Relaxed structures: RuO2

One point defect at a time was put into RuO2: O interstitial; N interstitial. The perfect cell has 24 atoms. Its lattice was held, and the atoms relaxed.

A neutral N interstitial in RuO2 (P42/mnm), 24-atom cell, relaxed in PBEsol (VASP):
25
Lattice="-4.4661 4.4661 0 -4.4661 -4.4661 0 4.4661 0 6.1883" pbc="T T T"
O -1.381 -1.362 0.018
O -5.8 -1.301 0.015
Ru -0.019 -0.017 0.002
Ru -4.483 0.111 0.01
O -3.146 1.496 0.002
O -3.172 -3.098 0.114
O -3.421 -0.674 1.478
O -0.977 0.757 1.495
Ru -2.219 2.288 1.526
Ru -2.237 -2.199 1.581
O -5.342 0.925 1.558
O -3.632 3.642 1.567
O -5.047 -1.816 2.706
O -3.047 -3.089 3.122
O -1.363 -1.337 3.113
Ru -4.41 0.078 3.076
Ru -0.044 0.062 3.102
O -3.146 1.471 3.131
N -1.536 3.29 3.335
O -0.828 -3.535 4.683
Ru -2.195 -2.185 4.656
O -3.553 -0.816 4.656
O 0.789 -0.765 4.667
O -0.949 0.932 4.661
Ru -2.366 2.308 4.738
